Relaxed structures: BeZnSe2

The Be and Zn atoms of BeZnSe2 were arranged in different patterns on the sites that they share. All patterns used one cell of 16 atoms with 8 of these sites, and the atoms and the lattice relaxed.

BeZnSe2 (P1), relaxed in HSE06 (VASP):
16
Lattice="1.9074 6.3297 -0.0029 7.6307 -0.0004 -0.001 3.8162 -1.1106 -6.5848" pbc="T T T"
Zn 5.724 5.217 -6.587
Zn 9.539 5.217 -6.587
Se 7.631 4.688 -5.17
Se 11.447 4.688 -5.171
Zn 3.816 2.264 -4.841
Zn 7.631 2.264 -4.842
Se 5.723 1.589 -3.475
Se 9.539 1.589 -3.476
Be 3.815 5.699 -3.194
Be 7.631 5.698 -3.195
Se 5.723 5.067 -2.117
Se 9.538 5.067 -2.118
Be 1.908 2.873 -1.639
Be 5.723 2.873 -1.64
Se 3.815 2.398 -0.508
Se 7.631 2.397 -0.509

BeZnSe2 (started in P1), relaxed in PBEsol (VASP) (doubtful: it relaxed to a cell whose proportions differ from the given one's by over 8%):
{"group": "Cm", "cell": {"a": 12.588, "b": 3.795, "c": 6.626, "beta": 99.62}, "sites": [["Be", "2a", 0.0071, 0.5, 0.5153], ["Be", "2a", 0.2515, 0, 0.7523], ["Se", "2a", 0.0611, 0.5, 0.2139], ["Se", "2a", 0.0713, 0, 0.6795], ["Se", "2a", 0.3045, 0.5, 0.9244], ["Se", "2a", 0.3276, 0, 0.4711], ["Zn", "2a", 0.0003, 0, 0.0001], ["Zn", "2a", 0.2564, 0.5, 0.2648]]}

BeZnSe2 (P1), relaxed in r2SCAN (VASP):
16
Lattice="1.9075 6.3279 0.0004 7.6318 -0.0005 -0.0001 3.8161 -1.1136 -6.5711" pbc="T T T"
Zn 5.727 5.208 -6.568
Zn 9.543 5.208 -6.568
Se 7.634 4.677 -5.168
Se 11.45 4.677 -5.168
Zn 3.814 2.266 -4.831
Zn 7.629 2.265 -4.831
Se 5.722 1.596 -3.48
Se 9.538 1.596 -3.48
Be 3.815 5.699 -3.189
Be 7.631 5.699 -3.189
Se 5.724 5.071 -2.102
Se 9.539 5.07 -2.102
Be 1.907 2.869 -1.627
Be 5.723 2.869 -1.627
Se 3.815 2.386 -0.491
Se 7.631 2.385 -0.491

BeZnSe2 (Pm), relaxed in HSE06 (VASP):
{"group": "Pm", "cell": {"a": 3.812, "b": 3.813, "c": 5.487, "beta": 90.01}, "sites": [["Be", "1b", 0.4747, 0.5, 0.497], ["Se", "1a", 0.4744, 0, 0.2743], ["Se", "1b", 0.9747, 0.5, 0.7198], ["Zn", "1a", 0.9742, 0, 0.997]]}

BeZnSe2 (Pm), relaxed in PBEsol (VASP) (doubtful: it relaxed to a cell whose proportions differ from the given one's by over 8%):
{"group": "Pm", "cell": {"a": 3.793, "b": 3.793, "c": 5.439, "beta": 90.01}, "sites": [["Be", "1b", 0.4746, 0.5, 0.497], ["Se", "1a", 0.4745, 0, 0.2729], ["Se", "1b", 0.9746, 0.5, 0.7212], ["Zn", "1a", 0.9744, 0, 0.9971]]}

BeZnSe2 (Pm), relaxed in r2SCAN (VASP):
{"group": "Pm", "cell": {"a": 3.813, "b": 3.814, "c": 5.468, "beta": 90.02}, "sites": [["Be", "1a", 0.5259, 0, 0.4971], ["Se", "1a", 0.0258, 0, 0.7221], ["Se", "1b", 0.5254, 0.5, 0.2721], ["Zn", "1b", 0.025, 0.5, 0.9969]]}

BeZnSe2 (Cc), relaxed in HSE06 (VASP):
{"group": "Cc", "cell": {"a": 13.249, "b": 7.691, "c": 6.612, "beta": 109.22}, "sites": [["Be", "4a", 0.1381, 0.3781, 0.0079], ["Be", "4a", 0.393, 0.1198, 0.0232], ["Se", "4a", 0.0751, 0.3904, 0.6483], ["Se", "4a", 0.0811, 0.1406, 0.1264], ["Se", "4a", 0.3191, 0.3607, 0.1161], ["Se", "4a", 0.3373, 0.109, 0.6653], ["Zn", "4a", 0.1427, 0.1311, 0.5184], ["Zn", "4a", 0.3869, 0.3704, 0.5084]]}

BeZnSe2 (Cc), relaxed in PBEsol (VASP) (doubtful: it relaxed to a cell whose proportions differ from the given one's by over 8%):
{"group": "Cc", "cell": {"a": 13.172, "b": 7.636, "c": 6.575, "beta": 109.27}, "sites": [["Be", "4a", 0.1384, 0.3784, 0.0083], ["Be", "4a", 0.393, 0.1206, 0.0226], ["Se", "4a", 0.0752, 0.3897, 0.6479], ["Se", "4a", 0.0809, 0.1396, 0.127], ["Se", "4a", 0.3195, 0.3615, 0.1174], ["Se", "4a", 0.3368, 0.1098, 0.664], ["Zn", "4a", 0.1426, 0.131, 0.5178], ["Zn", "4a", 0.387, 0.3707, 0.5089]]}

BeZnSe2 (Cc), relaxed in r2SCAN (VASP):
{"group": "Cc", "cell": {"a": 13.247, "b": 7.679, "c": 6.611, "beta": 109.27}, "sites": [["Be", "4a", 0.1382, 0.3778, 0.0082], ["Be", "4a", 0.3928, 0.1205, 0.0223], ["Se", "4a", 0.0753, 0.3891, 0.6475], ["Se", "4a", 0.0808, 0.1391, 0.1274], ["Se", "4a", 0.3197, 0.3618, 0.1181], ["Se", "4a", 0.3366, 0.1103, 0.6632], ["Zn", "4a", 0.1427, 0.1306, 0.518], ["Zn", "4a", 0.3871, 0.371, 0.5091]]}

BeZnSe2 (Cm), relaxed in HSE06 (VASP):
{"group": "Cm", "cell": {"a": 6.638, "b": 3.834, "c": 6.675, "beta": 109.36}, "sites": [["Be", "2a", 0.4948, 0, 0.5122], ["Se", "2a", 0.1122, 0.5, 0.8635], ["Se", "2a", 0.1255, 0, 0.4042], ["Zn", "2a", 0.4962, 0.5, 0.0151]]}

BeZnSe2 (Cm), relaxed in PBEsol (VASP) (doubtful: it relaxed to a cell whose proportions differ from the given one's by over 8%):
{"group": "Cm", "cell": {"a": 6.599, "b": 3.81, "c": 6.626, "beta": 109.4}, "sites": [["Be", "2a", 0.4946, 0, 0.5111], ["Se", "2a", 0.1125, 0.5, 0.8649], ["Se", "2a", 0.1254, 0, 0.4037], ["Zn", "2a", 0.4961, 0.5, 0.0154]]}

BeZnSe2 (Cm), relaxed in r2SCAN (VASP):
{"group": "Cm", "cell": {"a": 6.636, "b": 3.832, "c": 6.661, "beta": 109.37}, "sites": [["Be", "2a", 0.495, 0, 0.512], ["Se", "2a", 0.1127, 0.5, 0.8655], ["Se", "2a", 0.1253, 0, 0.4028], ["Zn", "2a", 0.4957, 0.5, 0.0148]]}
